Relaxed structures: BiSbO4

Hydrostatic pressure was applied to BiSbO4. The atoms and the lattice relaxed at each pressure.

BiSbO4 (Cmmm), at 4 GPa, relaxed in PBE (Quantum ESPRESSO):
{"group": "Cmmm", "cell": {"a": 7.137, "b": 7.337, "c": 3.298}, "sites": [["Bi", "2a", 0, 0, 0], ["O", "4h", 0.2253, 0, 0.5], ["O", "4i", 0, 0.3245, 0], ["Sb", "2c", 0, 0.5, 0.5]]}

BiSbO4 (Cmmm), at 8 GPa, relaxed in PBE (Quantum ESPRESSO):
{"group": "Cmmm", "cell": {"a": 7.09, "b": 7.254, "c": 3.277}, "sites": [["Bi", "2a", 0, 0, 0], ["O", "4h", 0.2254, 0, 0.5], ["O", "4i", 0, 0.3236, 0], ["Sb", "2c", 0, 0.5, 0.5]]}

BiSbO4 (Cmmm), at 12 GPa, relaxed in PBE (Quantum ESPRESSO):
{"group": "Cmmm", "cell": {"a": 7.048, "b": 7.183, "c": 3.257}, "sites": [["Bi", "2a", 0, 0, 0], ["O", "4h", 0.2254, 0, 0.5], ["O", "4i", 0, 0.3229, 0], ["Sb", "2c", 0, 0.5, 0.5]]}
